Relaxed structures: GeO2

In GeO2, every O atom was replaced by S or Se. Each began in the structure of GeO2, and the atoms and the lattice relaxed within its symmetry.

GeO2 (P3121), relaxed in r2SCAN (VASP):
{"group": "P3_121", "cell": {"a": 4.989, "c": 5.681}, "sites": [["Ge", "3a", 0, 0.4501, "2/3"], ["O", "6c", 0.0914, 0.6957, 0.4226]]}

GeO2 (P3121), relaxed in PBEsol+D3(BJ) (GPAW):
{"group": "P3_121", "cell": {"a": 4.908, "c": 5.687}, "sites": [["Ge", "3a", 0, 0.4449, "2/3"], ["O", "6c", 0.072, 0.6857, 0.4154]]}

GeO2 (P3121), relaxed in MS2 (GPAW):
{"group": "P3_121", "cell": {"a": 4.971, "c": 5.71}, "sites": [["Ge", "3a", 0, 0.4493, "2/3"], ["O", "6c", 0.0821, 0.6914, 0.4182]]}

GeO2 (P3121), relaxed in WC (SIESTA):
{"group": "P3_121", "cell": {"a": 4.907, "c": 5.718}, "sites": [["Ge", "3a", 0, 0.4462, "2/3"], ["O", "6c", 0.069, 0.6851, 0.4137]]}

GeS2 (P3121), relaxed in r2SCAN (VASP):
{"group": "P3_121", "cell": {"a": 5.876, "c": 7.011}, "sites": [["Ge", "3a", 0, 0.4542, "2/3"], ["S", "6c", 0.0449, 0.6804, 0.4001]]}

GeS2 (P3121), relaxed in PBEsol (Quantum ESPRESSO):
{"group": "P3_121", "cell": {"a": 5.804, "c": 6.952}, "sites": [["Ge", "3a", 0, 0.4532, "2/3"], ["S", "6c", 0.036, 0.6738, 0.3943]]}

GeS2 (P3121), relaxed in HSE06 (VASP):
{"group": "P3_121", "cell": {"a": 5.901, "c": 6.994}, "sites": [["Ge", "3a", 0, 0.4563, "2/3"], ["S", "6c", 0.0495, 0.6823, 0.4004]]}

GeS2 (P3121), relaxed in WC (SIESTA):
{"group": "P3_121", "cell": {"a": 5.804, "c": 7.011}, "sites": [["Ge", "3a", 0, 0.4523, "2/3"], ["S", "6c", 0.0273, 0.6709, 0.3917]]}

GeSe2 (P3121), relaxed in r2SCAN (VASP):
{"group": "P3_121", "cell": {"a": 6.184, "c": 7.433}, "sites": [["Ge", "3a", 0, 0.4545, "2/3"], ["Se", "6c", 0.0376, 0.6769, 0.3959]]}

GeSe2 (P3121), relaxed in PBEsol (Quantum ESPRESSO):
{"group": "P3_121", "cell": {"a": 6.069, "c": 7.341}, "sites": [["Ge", "3a", 0, 0.4526, "2/3"], ["Se", "6c", 0.0247, 0.6676, 0.3882]]}

GeSe2 (P3121), relaxed in PBEsol+D3(BJ) (GPAW):
{"group": "P3_121", "cell": {"a": 5.899, "c": 7.247}, "sites": [["Ge", "3a", 0, 0.4505, "2/3"], ["Se", "6c", 0.0083, 0.6645, 0.386]]}

GeSe2 (P3121), relaxed in MS2 (GPAW):
{"group": "P3_121", "cell": {"a": 6.151, "c": 7.425}, "sites": [["Ge", "3a", 0, 0.4549, "2/3"], ["Se", "6c", 0.0351, 0.6751, 0.3946]]}

GeSe2 (P3121), relaxed in WC (SIESTA):
{"group": "P3_121", "cell": {"a": 6.102, "c": 7.444}, "sites": [["Ge", "3a", 0, 0.4513, "2/3"], ["Se", "6c", 0.0182, 0.6671, 0.3883]]}
